Tetragonal W3Mo2Ru from first principles

W3Mo2Ru was built from V3Mo2Ru (P4/mmm) by replacing V by W.

r2SCAN: meta-GGA DFT (our DFT code), gave the structure
PBEsol: plane-wave DFT (our DFT code), relaxed for itself

Computing times, on virtual CPUs of a shared AMD EPYC server
Method | k-points | One run
r2SCAN (our DFT code) | 12×12×4 | 42 s on 1 CPU
PBEsol (our DFT code) | 12×12×4 | 34 s on 1 CPU
MS0 (VASP) | 12×12×4 | not given
TPSS (VASP) | 12×12×4 | not given
HSE06 (our DFT code) | 10×10×3 | 39 s on 4 CPUs
PBEsol+DMFT (w2dynamics) | 14×14×4 | not given
One run is the wall time to compute the 6-atom cell from scratch, at fixed geometry with those k-points, plus any analysis of its bands, orbitals and charges, which differs between methods. DMFT's k-points and times are for primitive cells, which can have fewer atoms, and one run covers its bands and all the iterations of its loop.

A machine-learned potential finds that this structure, once disturbed, distorts and gains at least 12 meV per atom. The plasma energy is the unscreened one, from the bands' slopes on the Fermi surface, which was sampled on a fine grid of its own, and not on the k-mesh. It is not the plasmon's energy, which is shifted by transitions between bands. Among metals that have been measured, Drude fits to optical data mostly come within 10% of such values for simple and noble metals. They are up to about 40% lower for transition metals and their compounds, and lower still for strongly correlated ones. The mean over directions is a root mean square. Spin-orbit coupling can matter with W: in tests on metals with 5d elements, it lowered the plasma energy by 5% typically and 17% at most. The product ρλ of resistivity and mean free path follows from the Fermi surface alone, which was sampled on a fine grid of its own, and not on the k-mesh. It assumes one mean free path λ for all electrons, and gives neither ρ nor λ by itself. The smaller it is, the less resistivity a thin film's or wire's surfaces add. As a guide to real films it is rough: among metals that have been measured, fits to resistivity against thickness match it for some, and are larger for most, at times tenfold. The mean over directions is a harmonic one, and can be far from the value in any one direction: here the values in the basal plane and along c differ by a factor of up to 1.7. Spin-orbit coupling can matter with W: in tests on W and Pt, it raised ρλ by 10 to 25%.

data_W3Mo2Ru
_symmetry_space_group_name_H-M 'P4/mmm'
_symmetry_Int_Tables_number 123
_cell_length_a 3.142
_cell_length_b 3.142
_cell_length_c 9.412
_cell_angle_alpha 90
_cell_angle_beta 90
_cell_angle_gamma 90
loop_
_atom_site_label
_atom_site_fract_x
_atom_site_fract_y
_atom_site_fract_z
W1 0 0 0
W2 0 0 0.3299
Mo1 0.5 0.5 0.169
Ru1 0.5 0.5 0.5

At 0 K, PBEsol finds no imaginary vibration at the zone centre, though the machine-learned potential PET-OMAD-S finds it unstable, with imaginary vibration in a supercell of 24 atoms (down to 27i cm⁻¹). In r2SCAN it is unstable against its elements.

Property | Method and value
Formation energy (eV/atom) | r2SCAN gives 0.116, PBEsol gives 0.112
Volume per atom (Å³) | r2SCAN gives 15.48, PBEsol gives 15.24
Drude plasma energy (mean over directions), in eV | r2SCAN gives 4.64, PBEsol gives 4.64
Resistivity times mean free path, ρλ (mean over directions), in 10⁻¹⁶ Ω m² | r2SCAN gives 9.69, PBEsol gives 8.96

It has no band gap in r2SCAN, and the states at the Fermi level are mainly W d and Ru d. It has none in HSE06 either. Dynamical mean-field theory (PBEsol+DMFT in w2dynamics; U = 3.2 eV and J = 0.53 eV on Mo d; U = 4.7 eV and J = 0.62 eV on Ru d) describes the paramagnet at 600 K. Such results depend on U and J. The paramagnet is a Fermi liquid. It has a mass enhancement of 1.2 and no large unscreened d moment.